Crystal record: CaCuCrF6 (P-31c)

The starting structure is that of LiCaCoF6 (P-31c), with Co replaced by Cr, and Li replaced by Cu.

Method
VASP relaxed the atoms and the lattice in PBE+U, with PBE PAW potentials (F, Ca_pv, Cr_pv, Cu), a 520 eV cutoff, Gaussian smearing of 0.05 eV, U = 3.7 eV on Cr d and 5×5×3 k-points along the computed cell's own vectors. r2SCAN was run once at that geometry, with no U, from the same starting spins. Its potential for Cr has the 3p shell in the core. The spins are collinear and spin–orbit coupling is left out, so no moment has an orbital part. An atom's moment is the part within a sphere round it, so the atoms' moments needn't add up to the cell's. In a test, such moments on V to Ni lay typically 0.2 to 0.4 μB from measured ordered moments. In a test, a search of spin orders like the one below ended with antiparallel spins for three in four known antiferromagnets, and with parallel ones for seven in eight ferromagnets.

Computing times, on virtual CPUs of a shared Intel Xeon server
Method | k-points | Work | Runs | Total CPU time
PBE+U (VASP) | 5×5×3 | 1 cell of 18 atoms, relaxed | 3 | 57 min
r2SCAN (VASP) | 5×5×3 | 1 cell of 18 atoms, fixed geometry | 1 | 3.4 h
A total includes any relaxation, mostly from another method's geometry, and further runs for band edges, spin states, other properties or references, whose cells and meshes can differ.

The PBE+U formation energy is against the pure elements, each relaxed by the same method but with no U on Cr. It includes the fitted corrections of Wang et al. (2021) that the Materials Project uses: −0.462 eV for each F and −1.999 eV for each Cr. In a test on known compounds, such values lay typically 0.05 eV per atom from measured enthalpies, and over 0.18 in one case of ten. It doesn't show whether the crystal is stable against other compounds.

Structure
The crystal is trigonal, P-31c (No. 163), with a = 5.453 Å, c = 9.700 Å. These and the sites are of the conventional cell, and the computed one has 18 atoms.

Element | Site | Position | Spin moment in PBE+U (μB) | Spin moment in r2SCAN (μB)
F | 12i | 0.3663, 0.0400, 0.1357 | 0.00 | 0.01
Ca | 2b | 0, 0, 0 | 0.00 | 0.00
Cr | 2d | 2/3, 1/3, 1/4 | 2.95 | 2.91
Cu | 2c | 1/3, 2/3, 1/4 | −0.02 | −0.02

Results
Net spin moment of the 18-atom cell: PBE+U gives 6.00 μB, r2SCAN gives 6.00 μB
Formation energy: PBE+U gives −3.006 eV/atom
Volume: PBE+U gives 13.88 Å³ per atom

In PBE+U the state given has parallel spins, and a gap at the computed k-points. Its spins started with sizes of 4 μB on Cr and 1 μB on Cu. The crystal was first relaxed from a start with parallel spins, and one other pattern of signs was then tried at that geometry. The first state is the one given. The other had antiparallel spins that cancel, and lay within 1 meV per atom of Cr of it, above or below. So small a difference leaves the true order open. The relaxation kept the symmetry of the atoms and their starting spins. Any distortions of under 0.02 Å were then averaged out.